Relaxed structures: Hf4Zr2C3N3

Biaxial strain was applied to Hf4Zr2C3N3 in the (010) plane. Positive strain is tensile. Indices refer to the conventional cell of the ordered crystal (Cm). The atoms and the rest of the lattice relaxed, so that the only stress is the imposed one.

Hf4Zr2C3N3 (Cm), -2.4% biaxial strain in the (010) plane, relaxed in PBE:
{"group": "Cm", "cell": {"a": 16.569, "b": 3.315, "c": 5.528, "beta": 109.49}, "sites": [["C", "2a", 0.2468, 0, 0.2457], ["C", "2a", 0.4178, 0, 0.0867], ["C", "2a", 0.4182, 0.5, 0.5826], ["Hf", "2a", 0.1676, 0, 0.8344], ["Hf", "2a", 0.1681, 0.5, 0.3319], ["Hf", "2a", 0.3336, 0.5, 0.1664], ["Hf", "2a", 0.4982, 0, 0.5008], ["N", "2a", 0.0852, 0, 0.4223], ["N", "2a", 0.0865, 0.5, 0.9154], ["N", "2a", 0.2454, 0.5, 0.747], ["Zr", "2a", 0.3342, 0, 0.6665], ["Zr", "2a", 0.4985, 0.5, 0.0002]]}

Hf4Zr2C3N3 (Cm), -1.2% biaxial strain in the (010) plane, relaxed in PBE:
{"group": "Cm", "cell": {"a": 16.772, "b": 3.291, "c": 5.596, "beta": 109.49}, "sites": [["C", "2a", 0.0818, 0, 0.4174], ["C", "2a", 0.0823, 0.5, 0.9133], ["C", "2a", 0.2532, 0.5, 0.7545], ["Hf", "2a", 0.0019, 0.5, 0.5003], ["Hf", "2a", 0.1663, 0, 0.8327], ["Hf", "2a", 0.3318, 0, 0.6679], ["Hf", "2a", 0.3323, 0.5, 0.1646], ["N", "2a", 0.2547, 0, 0.2531], ["N", "2a", 0.4134, 0, 0.0845], ["N", "2a", 0.4147, 0.5, 0.5774], ["Zr", "2a", 0.0018, 0, 0.0009], ["Zr", "2a", 0.1657, 0.5, 0.3334]]}

Hf4Zr2C3N3 (Cm), +1.2% biaxial strain in the (010) plane, relaxed in PBE:
{"group": "Cm", "cell": {"a": 17.18, "b": 3.25, "c": 5.732, "beta": 109.49}, "sites": [["C", "2a", 0.0817, 0, 0.4178], ["C", "2a", 0.0824, 0.5, 0.9133], ["C", "2a", 0.2532, 0.5, 0.7546], ["Hf", "2a", 0.0023, 0.5, 0.5029], ["Hf", "2a", 0.1659, 0, 0.8305], ["Hf", "2a", 0.3317, 0, 0.6669], ["Hf", "2a", 0.3319, 0.5, 0.162], ["N", "2a", 0.2552, 0, 0.2537], ["N", "2a", 0.4132, 0, 0.0843], ["N", "2a", 0.4144, 0.5, 0.5769], ["Zr", "2a", 0.0024, 0, 0.004], ["Zr", "2a", 0.1656, 0.5, 0.3332]]}

Hf4Zr2C3N3 (Cm), +2.4% biaxial strain in the (010) plane, relaxed in PBE:
{"group": "Cm", "cell": {"a": 17.383, "b": 3.231, "c": 5.8, "beta": 109.49}, "sites": [["C", "2a", 0.2467, 0, 0.2455], ["C", "2a", 0.4176, 0, 0.0867], ["C", "2a", 0.4184, 0.5, 0.5819], ["Hf", "2a", 0.1683, 0, 0.8398], ["Hf", "2a", 0.1684, 0.5, 0.3341], ["Hf", "2a", 0.3344, 0.5, 0.1708], ["Hf", "2a", 0.4975, 0, 0.4953], ["N", "2a", 0.0857, 0, 0.4234], ["N", "2a", 0.0869, 0.5, 0.9158], ["N", "2a", 0.2444, 0.5, 0.746], ["Zr", "2a", 0.3345, 0, 0.6668], ["Zr", "2a", 0.4972, 0.5, 0.9939]]}

Hf4Zr2C3N3 (Cm), +2.4% biaxial strain in the (010) plane, relaxed in r2SCAN:
{"group": "Cm", "cell": {"a": 17.339, "b": 3.222, "c": 5.785, "beta": 109.48}, "sites": [["C", "2a", 0.0813, 0, 0.4185], ["C", "2a", 0.0823, 0.5, 0.9125], ["C", "2a", 0.2537, 0.5, 0.7553], ["Hf", "2a", 0.0027, 0.5, 0.505], ["Hf", "2a", 0.1655, 0, 0.8288], ["Hf", "2a", 0.3314, 0, 0.6658], ["Hf", "2a", 0.3317, 0.5, 0.1602], ["N", "2a", 0.2563, 0, 0.2546], ["N", "2a", 0.4126, 0, 0.0841], ["N", "2a", 0.414, 0.5, 0.576], ["Zr", "2a", 0.003, 0, 0.006], ["Zr", "2a", 0.1654, 0.5, 0.3332]]}

Hf4Zr2C3N3 (Cm), +2.4% biaxial strain in the (010) plane, other dimensions held, relaxed in PBE:
{"group": "Cm", "cell": {"a": 17.383, "b": 3.27, "c": 5.8, "beta": 109.49}, "sites": [["C", "2a", 0.0816, 0, 0.418], ["C", "2a", 0.0824, 0.5, 0.9132], ["C", "2a", 0.2534, 0.5, 0.7547], ["Hf", "2a", 0.0027, 0.5, 0.504], ["Hf", "2a", 0.1656, 0, 0.8295], ["Hf", "2a", 0.3314, 0, 0.6663], ["Hf", "2a", 0.3318, 0.5, 0.161], ["N", "2a", 0.2558, 0, 0.2542], ["N", "2a", 0.4129, 0, 0.0842], ["N", "2a", 0.4142, 0.5, 0.5765], ["Zr", "2a", 0.003, 0, 0.0052], ["Zr", "2a", 0.1653, 0.5, 0.3333]]}
